Relaxed structures: K2PbHfSe4

In K2PbHfSe4, one Hf atom in 4 was replaced by Y, Nb or Ta. All runs used one cell of 32 atoms, in which the atoms and the lattice relaxed.

Y substituting for Hf in K2PbHfSe4 (P2/m), 1 in 4, relaxed in r2SCAN:
{"group": "C2/m", "cell": {"a": 14.821, "b": 16.615, "c": 9.126, "beta": 123.9}, "sites": [["Hf", "2d", 0, 0.5, 0.5], ["Hf", "4h", 0, 0.25, 0.5], ["K", "2a", 0, 0, 0], ["K", "2b", 0, 0.5, 0], ["K", "4g", 0, 0.2551, 0], ["K", "8j", 0.2498, 0.1249, 0.0004], ["Pb", "8j", 0.2497, 0.3749, 0.4967], ["Se", "4i", 0.2175, 0.5, 0.7039], ["Se", "4i", 0.2318, 0, 0.7178], ["Se", "8j", 0.0051, 0.3766, 0.3047], ["Se", "8j", 0.0066, 0.1337, 0.2962], ["Se", "8j", 0.2165, 0.2502, 0.7058], ["Y", "2c", 0, 0, 0.5]]}

Y substituting for Hf in K2PbHfSe4 (P2/m), 1 in 4, relaxed in PBEsol:
{"group": "C2/m", "cell": {"a": 14.68, "b": 16.419, "c": 9.049, "beta": 123.95}, "sites": [["Hf", "2d", 0, 0.5, 0.5], ["Hf", "4h", 0, 0.2501, 0.5], ["K", "2a", 0, 0, 0], ["K", "2b", 0, 0.5, 0], ["K", "4g", 0, 0.2548, 0], ["K", "8j", 0.2498, 0.125, 0.0003], ["Pb", "8j", 0.2498, 0.3749, 0.4968], ["Se", "4i", 0.2181, 0.5, 0.7043], ["Se", "4i", 0.2318, 0, 0.7185], ["Se", "8j", 0.0053, 0.3765, 0.3045], ["Se", "8j", 0.0067, 0.1334, 0.2962], ["Se", "8j", 0.2172, 0.2503, 0.7065], ["Y", "2c", 0, 0, 0.5]]}

Nb substituting for Hf in K2PbHfSe4 (P2/m), 1 in 4, spin-polarized, relaxed in r2SCAN:
{"group": "C2/m", "cell": {"a": 14.878, "b": 16.435, "c": 9.131, "beta": 124.49}, "sites": [["Hf", "2d", 0, 0.5, 0.5], ["Hf", "4h", 0, 0.2467, 0.5], ["K", "2a", 0, 0, 0], ["K", "2b", 0, 0.5, 0], ["K", "4g", 0, 0.2502, 0], ["K", "8j", 0.2498, 0.125, 0.9994], ["Nb", "2c", 0, 0, 0.5], ["Pb", "8j", 0.25, 0.1255, 0.4962], ["Se", "4i", 0.2101, 0, 0.6993], ["Se", "4i", 0.218, 0.5, 0.7093], ["Se", "8j", 0.0045, 0.1259, 0.3025], ["Se", "8j", 0.0047, 0.3754, 0.3025], ["Se", "8j", 0.2185, 0.2499, 0.7075]]}

Nb substituting for Hf in K2PbHfSe4 (P2/m), 1 in 4, spin-polarized, relaxed in PBEsol:
{"group": "C2/m", "cell": {"a": 14.747, "b": 16.179, "c": 9.073, "beta": 124.63}, "sites": [["Hf", "2d", 0, 0.5, 0.5], ["Hf", "4h", 0, 0.2447, 0.5], ["K", "2a", 0, 0, 0], ["K", "2b", 0, 0.5, 0], ["K", "4g", 0, 0.2498, 0], ["K", "8j", 0.2499, 0.3751, 0.0003], ["Nb", "2c", 0, 0, 0.5], ["Pb", "8j", 0.2493, 0.3747, 0.5034], ["Se", "4i", 0.2111, 0, 0.6992], ["Se", "4i", 0.2188, 0.5, 0.7106], ["Se", "8j", 0.0046, 0.1239, 0.3018], ["Se", "8j", 0.0049, 0.3748, 0.3028], ["Se", "8j", 0.2192, 0.2492, 0.7083]]}

Ta substituting for Hf in K2PbHfSe4 (P2/m), 1 in 4, spin-polarized, relaxed in r2SCAN:
{"group": "C2/m", "cell": {"a": 14.889, "b": 16.395, "c": 9.14, "beta": 124.55}, "sites": [["Hf", "2d", 0, 0.5, 0.5], ["Hf", "4h", 0, 0.2453, 0.5], ["K", "2a", 0, 0, 0], ["K", "2b", 0, 0.5, 0], ["K", "4g", 0, 0.2496, 0], ["K", "8j", 0.2499, 0.3749, 0.0001], ["Pb", "8j", 0.2492, 0.3746, 0.5034], ["Se", "4i", 0.2092, 0, 0.6992], ["Se", "4i", 0.2179, 0.5, 0.7096], ["Se", "8j", 0.0043, 0.124, 0.3031], ["Se", "8j", 0.0046, 0.375, 0.3026], ["Se", "8j", 0.2184, 0.2494, 0.7075], ["Ta", "2c", 0, 0, 0.5]]}

Ta substituting for Hf in K2PbHfSe4 (P2/m), 1 in 4, spin-polarized, relaxed in PBEsol:
{"group": "C2/m", "cell": {"a": 14.76, "b": 16.142, "c": 9.086, "beta": 124.7}, "sites": [["Hf", "2d", 0, 0.5, 0.5], ["Hf", "4h", 0, 0.244, 0.5], ["K", "2a", 0, 0, 0], ["K", "2b", 0, 0.5, 0], ["K", "4g", 0, 0.2494, 0], ["K", "8j", 0.2496, 0.375, 0.9997], ["Pb", "8j", 0.2488, 0.3747, 0.5034], ["Se", "4i", 0.2104, 0, 0.6992], ["Se", "4i", 0.2187, 0.5, 0.7109], ["Se", "8j", 0.0044, 0.122, 0.3023], ["Se", "8j", 0.0048, 0.3744, 0.3029], ["Se", "8j", 0.2192, 0.2488, 0.7084], ["Ta", "2c", 0, 0, 0.5]]}

Ta substituting for Hf in K2PbHfSe4 (P2/m), 1 in 4, spin-polarized, relaxed in r2SCAN+rVV10:
{"group": "C2/m", "cell": {"a": 14.81, "b": 16.278, "c": 9.087, "beta": 124.72}, "sites": [["Hf", "2d", 0, 0.5, 0.5], ["Hf", "4h", 0, 0.2454, 0.5], ["K", "2a", 0, 0, 0], ["K", "2b", 0, 0.5, 0], ["K", "4g", 0, 0.2494, 0], ["K", "8j", 0.2499, 0.3749, 0.0001], ["Pb", "8j", 0.2493, 0.3747, 0.5033], ["Se", "4i", 0.2106, 0, 0.7011], ["Se", "4i", 0.2191, 0.5, 0.7114], ["Se", "8j", 0.004, 0.1237, 0.3015], ["Se", "8j", 0.0043, 0.3749, 0.3011], ["Se", "8j", 0.2196, 0.2493, 0.7094], ["Ta", "2c", 0, 0, 0.5]]}
